Computed properties of TaMoRuIr5 (Pmm2)

This crystal was derived from TaMoRuCo5 (Pmm2; itself made from TaCo3 by substitution) by replacing Co by Ir.

Method
VASP relaxed the cell in r2SCAN, with PBE PAW potentials (Mo_sv, Ru_pv, Ta_pv, Ir), a 450 eV cutoff, Gaussian smearing of 0.1 eV. That geometry also served for the hybrid HSE06 (VASP). A copy was also relaxed with PBEsol (GPAW) and the machine-learned potential SevenNet-0.

Computing times, on virtual CPUs of a shared Intel Xeon server
Method | k-points | One run
r2SCAN (VASP) | 10×10×5 | not given
r2SCAN (GPAW) | 10×10×5 | 5.8 min on 8 CPUs
PBEsol (GPAW) | 10×10×5 | 3 min on 8 CPUs
r2SCAN-L (VASP) | 10×10×5 | not given
r2SCAN+rVV10 (VASP) | 10×10×5 | not given
HSE06 (VASP) | 8×8×4 | not given
SevenNet-0 | n/a | under 1 s on 1 CPU
One run is the wall time to compute the 8-atom cell from scratch, at fixed geometry with those k-points, plus any analysis of its bands, orbitals and charges, which differs between methods. HSE06 (VASP) takes its exact exchange from every second k-point along each axis.

HSE06 tends to make a metal's bands too wide and its moments too large, so a GGA is often nearer to measurement. The density of states is a broadened average over interpolated bands, and can be 20% or more from the value at the Fermi level itself.

Structure
The crystal is orthorhombic (Pmm2). Its primitive cell in JSON:
{"lattice_angstrom": [[3.8707, 0.0, 0.0], [0.0, 3.8963, 0.0], [0.0, 0.0, 7.756]], "species": ["Ir", "Ir", "Ir", "Ir", "Ir", "Mo", "Ru", "Ta"], "fractional": [[0.0, 0.5, 0.7466], [0.5, 0.0, 0.7472], [0.5, 0.5, 0.0006], [0.0, 0.5, 0.2546], [0.5, 0.5, 0.4993], [0.0, 0.0, 0.4941], [0.5, 0.0, 0.2572], [0.0, 0.0, 0.0005]]}

Stability
At 0 K, SevenNet-0 finds no imaginary vibration in a supercell of 32 atoms.

Properties
Property | Method and value
Formation energy (eV/atom) | r2SCAN gives −0.492, PBEsol gives −0.449, SevenNet-0 gives −0.465
Volume per atom (Å³) | r2SCAN gives 14.62, PBEsol gives 14.37, SevenNet-0 gives 14.96
Bulk modulus (GPa) | SevenNet-0 gives 314
Density of states at E_F (states/eV per atom) | r2SCAN gives 0.44, HSE06 gives 0.28, PBEsol gives 0.51

It has no band gap in r2SCAN. It has none in HSE06 either.